Relaxed structures: Li2AlGaI8

A uniaxial stress strained Li2AlGaI8 along [001]. Positive strain is tensile. Indices refer to the conventional cell of the ordered crystal (C2). On the tetragonal axes of the simpler crystal in which Al and Ga aren't told apart, [001] is of the type <110>. The atoms and the rest of the lattice relaxed, so that the only stress is the imposed one.

Li2AlGaI8 (C2), relaxed in PBEsol:
{"group": "C2", "cell": {"a": 9.146, "b": 11.186, "c": 9.147, "beta": 90.0}, "sites": [["Al", "2b", 0, 0.5007, 0.5], ["Ga", "2a", 0, 0.9994, 0], ["I", "4c", 0.0105, 0.3738, 0.7315], ["I", "4c", 0.0123, 0.8699, 0.2314], ["I", "4c", 0.2311, 0.6284, 0.4895], ["I", "4c", 0.2319, 0.1278, 0.9877], ["Li", "4c", 0.2497, 0.25, 0.2487]]}

Li2AlGaI8 (C2), -1.5% uniaxial strain along [001], relaxed in r2SCAN:
{"group": "C2", "cell": {"a": 9.265, "b": 11.604, "c": 9.146, "beta": 90.03}, "sites": [["Al", "2b", 0, 0.5004, 0.5], ["Ga", "2a", 0, 0.9998, 0], ["I", "4c", 0.0066, 0.3763, 0.7308], ["I", "4c", 0.0077, 0.8739, 0.2314], ["I", "4c", 0.2282, 0.6242, 0.493], ["I", "4c", 0.2294, 0.1243, 0.9916], ["Li", "4c", 0.2496, 0.2512, 0.2491]]}

Li2AlGaI8 (C2), -1.5% uniaxial strain along [001], relaxed in PBEsol:
{"group": "C2", "cell": {"a": 9.122, "b": 11.297, "c": 9.01, "beta": 90.06}, "sites": [["Al", "2b", 0, 0.5007, 0.5], ["Ga", "2a", 0, 0.9995, 0], ["I", "4c", 0.0109, 0.3741, 0.7342], ["I", "4c", 0.0127, 0.8704, 0.234], ["I", "4c", 0.2316, 0.6272, 0.4888], ["I", "4c", 0.2324, 0.1268, 0.9869], ["Li", "4c", 0.2498, 0.2514, 0.2487]]}

Li2AlGaI8 (C2), -0.75% uniaxial strain along [001], relaxed in r2SCAN:
{"group": "C2", "cell": {"a": 9.272, "b": 11.551, "c": 9.216, "beta": 90.01}, "sites": [["Al", "2b", 0, 0.5004, 0.5], ["Ga", "2a", 0, 0.9997, 0], ["I", "4c", 0.0065, 0.3762, 0.7295], ["I", "4c", 0.0075, 0.8737, 0.2301], ["I", "4c", 0.2281, 0.6248, 0.4934], ["I", "4c", 0.2293, 0.1247, 0.992], ["Li", "4c", 0.2495, 0.2506, 0.2491]]}

Li2AlGaI8 (C2), -0.75% uniaxial strain along [001], relaxed in PBEsol:
{"group": "C2", "cell": {"a": 9.132, "b": 11.241, "c": 9.079, "beta": 90.03}, "sites": [["Al", "2b", 0, 0.5007, 0.5], ["Ga", "2a", 0, 0.9994, 0], ["I", "4c", 0.0107, 0.374, 0.7329], ["I", "4c", 0.0125, 0.8701, 0.2327], ["I", "4c", 0.2314, 0.6278, 0.4891], ["I", "4c", 0.2322, 0.1273, 0.9873], ["Li", "4c", 0.2498, 0.2507, 0.2487]]}

Li2AlGaI8 (C2), +0.75% uniaxial strain along [001], relaxed in r2SCAN:
{"group": "C2", "cell": {"a": 9.297, "b": 11.44, "c": 9.355, "beta": 90.0}, "sites": [["Al", "2a", 0, 0.9996, 0], ["Ga", "2b", 0, 0.5004, 0.5], ["I", "4c", 0.0062, 0.1242, 0.7732], ["I", "4c", 0.0072, 0.6267, 0.2726], ["I", "4c", 0.2276, 0.8742, 0.0057], ["I", "4c", 0.2288, 0.3743, 0.507], ["Li", "4c", 0.2495, 0.2505, 0.2509]]}

Li2AlGaI8 (C2), +0.75% uniaxial strain along [001], relaxed in PBEsol:
{"group": "C2", "cell": {"a": 9.159, "b": 11.131, "c": 9.216, "beta": 90.01}, "sites": [["Al", "2a", 0, 0.9993, 0], ["Ga", "2b", 0, 0.5007, 0.5], ["I", "4c", 0.0103, 0.1264, 0.7698], ["I", "4c", 0.0121, 0.6303, 0.2699], ["I", "4c", 0.2308, 0.871, 0.0101], ["I", "4c", 0.2317, 0.3716, 0.5118], ["Li", "4c", 0.2497, 0.2507, 0.2513]]}

Li2AlGaI8 (C2), +1.5% uniaxial strain along [001], relaxed in r2SCAN:
{"group": "C2", "cell": {"a": 9.309, "b": 11.386, "c": 9.425, "beta": 90.0}, "sites": [["Al", "2a", 0, 0.9997, 0], ["Ga", "2b", 0, 0.5005, 0.5], ["I", "4c", 0.006, 0.1244, 0.7745], ["I", "4c", 0.007, 0.6269, 0.2738], ["I", "4c", 0.2274, 0.8737, 0.0052], ["I", "4c", 0.2286, 0.3739, 0.5065], ["Li", "4c", 0.2495, 0.2511, 0.2509]]}

Li2AlGaI8 (C2), +1.5% uniaxial strain along [001], relaxed in PBEsol:
{"group": "C2", "cell": {"a": 9.167, "b": 11.079, "c": 9.284, "beta": 90.01}, "sites": [["Al", "2a", 0, 0.9994, 0], ["Ga", "2b", 0, 0.5008, 0.5], ["I", "4c", 0.0101, 0.1265, 0.7711], ["I", "4c", 0.0119, 0.6304, 0.2712], ["I", "4c", 0.2306, 0.8705, 0.0095], ["I", "4c", 0.2315, 0.3711, 0.5112], ["Li", "4c", 0.2497, 0.2513, 0.2513]]}

Li2AlGaI8 (C2), +1.5% uniaxial strain along [001], other dimensions held, relaxed in r2SCAN:
{"group": "C2", "cell": {"a": 9.285, "b": 11.496, "c": 9.425, "beta": 90.0}, "sites": [["Al", "2b", 0, 0.5004, 0.5], ["Ga", "2a", 0, 0.9994, 0], ["I", "4c", 0.0057, 0.3763, 0.7251], ["I", "4c", 0.0067, 0.8736, 0.2258], ["I", "4c", 0.2275, 0.6258, 0.4952], ["I", "4c", 0.2287, 0.1256, 0.994], ["Li", "4c", 0.2494, 0.2487, 0.2491]]}

Li2AlGaI8 (C2), +1.5% uniaxial strain along [001], other dimensions held, relaxed in PBEsol:
{"group": "C2", "cell": {"a": 9.146, "b": 11.186, "c": 9.284, "beta": 90.01}, "sites": [["Al", "2b", 0, 0.5007, 0.5], ["Ga", "2a", 0, 0.9992, 0], ["I", "4c", 0.0098, 0.374, 0.7285], ["I", "4c", 0.0116, 0.8701, 0.2284], ["I", "4c", 0.2306, 0.6291, 0.4909], ["I", "4c", 0.2315, 0.1284, 0.9892], ["Li", "4c", 0.2497, 0.2485, 0.2487]]}
